Relaxed structures: AgAlS2

In AgAlS2, one Al atom in 8 was replaced by Ga, Ge or Cd. All runs used one cell of 32 atoms, in which the atoms and the lattice relaxed.

Ga substituting for Al in AgAlS2 (I-42d), 1 in 8, relaxed in r2SCAN (VASP):
{"group": "I-4", "cell": {"a": 8.1, "c": 20.687}, "sites": [["Ag", "4e", 0, 0, 0.2501], ["Ag", "4f", 0, 0.5, 0.5001], ["Ag", "8g", 0.2475, 0.2506, 0.1244], ["Al", "2a", 0, 0, 0], ["Al", "2b", 0, 0, 0.5], ["Al", "2c", 0, 0.5, 0.25], ["Al", "8g", 0.2496, 0.7498, 0.625], ["Ga", "2d", 0, 0.5, 0.75], ["S", "8g", 0.0204, 0.7298, 0.6865], ["S", "8g", 0.0226, 0.2272, 0.9375], ["S", "8g", 0.0233, 0.2275, 0.4377], ["S", "8g", 0.0235, 0.7274, 0.1876]]}

Ga substituting for Al in AgAlS2 (I-42d), 1 in 8, relaxed in PBE (VASP):
{"group": "I-4", "cell": {"a": 8.125, "c": 21.019}, "sites": [["Ag", "4e", 0, 0, 0.2503], ["Ag", "4f", 0, 0.5, 0.5004], ["Ag", "8g", 0.2473, 0.2509, 0.1242], ["Al", "2a", 0, 0, 0], ["Al", "2b", 0, 0, 0.5], ["Al", "2c", 0, 0.5, 0.25], ["Al", "8g", 0.2498, 0.75, 0.6249], ["Ga", "2d", 0, 0.5, 0.75], ["S", "8g", 0.0196, 0.7311, 0.6863], ["S", "8g", 0.0219, 0.2279, 0.9375], ["S", "8g", 0.0225, 0.2285, 0.4379], ["S", "8g", 0.0226, 0.7283, 0.1876]]}

Ge substituting for Al in AgAlS2 (I-42d), 1 in 8, spin-polarized, relaxed in r2SCAN (VASP):
{"group": "I-4", "cell": {"a": 8.108, "c": 20.872}, "sites": [["Ag", "4e", 0, 0, 0.2483], ["Ag", "4f", 0, 0.5, 0.5037], ["Ag", "8g", 0.2466, 0.2481, 0.1239], ["Al", "2a", 0, 0, 0], ["Al", "2b", 0, 0, 0.5], ["Al", "2c", 0, 0.5, 0.25], ["Al", "8g", 0.2437, 0.2518, 0.3767], ["Ge", "2d", 0, 0.5, 0.75], ["S", "8g", 0.0188, 0.2307, 0.4397], ["S", "8g", 0.0214, 0.7406, 0.6833], ["S", "8g", 0.0237, 0.7261, 0.1873], ["S", "8g", 0.0259, 0.2251, 0.937]]}

Ge substituting for Al in AgAlS2 (I-42d), 1 in 8, spin-polarized, relaxed in PBE (VASP):
{"group": "I-4", "cell": {"a": 8.137, "c": 21.199}, "sites": [["Ag", "4e", 0, 0, 0.2492], ["Ag", "4f", 0, 0.5, 0.5036], ["Ag", "8g", 0.2473, 0.2486, 0.1239], ["Al", "2a", 0, 0, 0], ["Al", "2b", 0, 0, 0.5], ["Al", "2c", 0, 0.5, 0.25], ["Al", "8g", 0.2436, 0.2524, 0.3768], ["Ge", "2d", 0, 0.5, 0.75], ["S", "8g", 0.0181, 0.2316, 0.4398], ["S", "8g", 0.0211, 0.7417, 0.6832], ["S", "8g", 0.0225, 0.7271, 0.1873], ["S", "8g", 0.0249, 0.2258, 0.937]]}

Cd substituting for Al in AgAlS2 (I-42d), 1 in 8, spin-polarized, relaxed in r2SCAN (VASP):
{"group": "I-4", "cell": {"a": 8.099, "c": 21.02}, "sites": [["Ag", "4e", 0, 0, 0.2488], ["Ag", "4f", 0, 0.5, 0.5079], ["Ag", "8g", 0.2463, 0.2508, 0.1226], ["Al", "2a", 0, 0, 0], ["Al", "2b", 0, 0, 0.5], ["Al", "2c", 0, 0.5, 0.25], ["Al", "8g", 0.2399, 0.2506, 0.3769], ["Cd", "2d", 0, 0.5, 0.75], ["S", "8g", 0.0183, 0.2352, 0.4422], ["S", "8g", 0.0199, 0.7499, 0.6799], ["S", "8g", 0.0233, 0.726, 0.1869], ["S", "8g", 0.0268, 0.2229, 0.9361]]}

Cd substituting for Al in AgAlS2 (I-42d), 1 in 8, spin-polarized, relaxed in PBE (VASP):
{"group": "I-4", "cell": {"a": 8.128, "c": 21.343}, "sites": [["Ag", "4e", 0, 0, 0.2504], ["Ag", "4f", 0, 0.5, 0.5072], ["Ag", "8g", 0.2455, 0.2519, 0.1226], ["Al", "2a", 0, 0, 0], ["Al", "2b", 0, 0, 0.5], ["Al", "2c", 0, 0.5, 0.25], ["Al", "8g", 0.2406, 0.2506, 0.3769], ["Cd", "2d", 0, 0.5, 0.75], ["S", "8g", 0.0183, 0.2356, 0.4421], ["S", "8g", 0.019, 0.7495, 0.6797], ["S", "8g", 0.0226, 0.7274, 0.1871], ["S", "8g", 0.0252, 0.2239, 0.9362]]}
